Crystal record: Cu8GaAl2 (P-1)

The starting structure is a calculated one from the Alexandria database (agm005860043).

How was it computed?
Structure relaxed by r2SCAN in our DFT code. Also run on that structure: the hybrid HSE06 (our DFT code). Relaxed separately: PBEsol (our DFT code) and the machine-learned potential PET-MAD-S 1.6.

Computing times, on virtual CPUs of a shared Intel Xeon server
Method | k-points | One run
r2SCAN (our DFT code) | 8×5×5 | 2.3 min on 4 CPUs
r2SCAN (GPAW) | 8×5×5 | not given
PBEsol (our DFT code) | 8×5×5 | 2.5 min on 2 CPUs
HSE06 (our DFT code) | 8×5×5 | 3.7 min on 8 CPUs
PET-MAD-S 1.6 | n/a | under 1 s on 1 CPU
One run is the wall time to compute the 11-atom cell from scratch, at fixed geometry with those k-points, plus any analysis of its bands, orbitals and charges, which differs between methods.

To within 0.02 Å, the relaxed crystal has the higher symmetry C2/m. In a test of crystals so near a higher symmetry, about one in twenty had stopped over 1 meV per atom short of its minimum. HSE06 tends to make a metal's bands too wide and its moments too large, so a GGA is often nearer to measurement. The density of states is a broadened average over interpolated bands, and can be 20% or more from the value at the Fermi level itself.

What does the calculation predict?
Property | Method and value
Formation energy (eV/atom) | r2SCAN gives −0.153, PBEsol gives −0.159, PET-MAD-S 1.6 gives −0.142
Volume per atom (Å³) | r2SCAN gives 12.19, PBEsol gives 12.09, PET-MAD-S 1.6 gives 12.22
Bulk modulus (GPa) | PBEsol gives 149, PET-MAD-S 1.6 gives 127
Density of states within 0.4 eV of E_F (states/eV per atom) | r2SCAN gives 0.27, HSE06 gives 0.23, PBEsol gives 0.28
Highest phonon at Γ (cm⁻¹) | PBEsol gives 326, PET-MAD-S 1.6 gives 327

It has no band gap in r2SCAN. It has none in HSE06 either.

What is known of its stability?
At 0 K, PBEsol finds no imaginary vibration at the zone centre.

Where are the atoms?
The crystal is triclinic, P-1 (No. 2), with a = 3.718 Å, b = 5.837 Å, c = 6.742 Å, α = 73.1°, β = 74.0°, γ = 90.0°. Its sites are Al 2i (0.279, 0.353, 0.442); Cu 2i (0.092, 0.452, 0.816), 2i (0.821, 0.091, 0.359), 2i (0.359, 0.814, 0.281), 2i (0.459, 0.274, 0.083); Ga 1a (0, 0, 0).